Relaxed structures: Ge

In pure Ge, every Ge atom was replaced by C or Sn. Each began in the structure of Ge, and the atoms and the lattice relaxed within its symmetry.

Ge (Fd-3m), relaxed in PBEsol+D3(BJ) (GPAW):
{"group": "Fd-3m", "origin": 2, "cell": {"a": 5.638}, "sites": [["Ge", "8a", 0.125, 0.125, 0.125]]}

Ge (Fd-3m), relaxed in MS2 (VASP):
{"group": "Fd-3m", "origin": 2, "cell": {"a": 5.651}, "sites": [["Ge", "8a", 0.125, 0.125, 0.125]]}

C (Fd-3m), relaxed in PBEsol+D3(BJ) (GPAW):
{"group": "Fd-3m", "origin": 2, "cell": {"a": 3.545}, "sites": [["C", "8a", 0.125, 0.125, 0.125]]}

Sn (Fd-3m), relaxed in MS2 (VASP):
{"group": "Fd-3m", "origin": 2, "cell": {"a": 6.523}, "sites": [["Sn", "8a", 0.125, 0.125, 0.125]]}
